Monoclinic Ge8S3SeTe4 from first principles

The starting structure is that of GeTe (R3m), with 1/8 of the Te replaced by Se and 3/8 of the Te replaced by S in one ordered arrangement.

Method
Structure relaxed by PBEsol in our DFT code. Relaxed separately: the machine-learned potential PET-OMat-S and the hybrid HSE06 (our DFT code).

Computing times, on virtual CPUs of a shared AMD EPYC server
Method | k-points | One run
PBEsol (our DFT code) | 6×6×6 | 3.8 min on 2 CPUs
r2SCAN (GPAW) | 6×6×6 | not given
HSE06 (our DFT code) | 3×3×3 | 82 s on 4 CPUs
HSE06 (VASP) | 3×3×3 | not given
PET-OMat-S | n/a | under 1 s on 1 CPU
One run is the wall time to compute the 16-atom cell from scratch, at fixed geometry with those k-points, plus any analysis of its bands, orbitals and charges, which differs between methods. Semilocal runs correct the energies, forces and stresses of HSE06 (our DFT code) and HSE06 (VASP) for a coarse k-mesh, and a single run's time leaves them out.

The formation energy's elemental references include the S8 molecule.

Structure
The crystal is monoclinic (Cm). Its primitive cell in fractional coordinates:
a, b, c = 3.975, 9.107, 10.988 Å; α, β, γ = 79.83°, 79.58°, 77.39°
S 0.0172 0.621 0.3445
S 0.824 0.2821 0.0698
S 0.4146 0.9601 0.2107
Ge 0.0001 0.9954 0.0044
Ge 0.7452 0.7521 0.7575
Ge 0.8746 0.89 0.3607
Ge 0.4873 0.5421 0.4833
Ge 0.6585 0.5417 0.1413
Ge 0.2767 0.2271 0.2195
Ge 0.3825 0.3538 0.8811
Ge 0.1169 0.1463 0.62
Se 0.5456 0.0647 0.8441
Te 0.2892 0.84 0.5815
Te 0.1775 0.6656 0.9793
Te 0.9201 0.4539 0.7059
Te 0.6648 0.2272 0.4433

Stability
The polar vibrations of monochalcogenides of Ge, Sn or Pb are sensitive to the pseudopotential, the basis and, with a narrow gap or none, the k-mesh. Under one functional, two programs can differ on them by tens of cm⁻¹, and even on whether the cell is stable, so a difference between methods needn't come from the functional. At 0 K, PBEsol finds no imaginary vibration at the zone centre.

Properties
Formation energy (eV/atom): PBEsol gives −0.158, PET-OMat-S gives −0.141, HSE06 gives −0.093
Bulk modulus (GPa): PBEsol gives 40, PET-OMat-S gives 28
Shear modulus (GPa): PBEsol gives 23, PET-OMat-S gives 15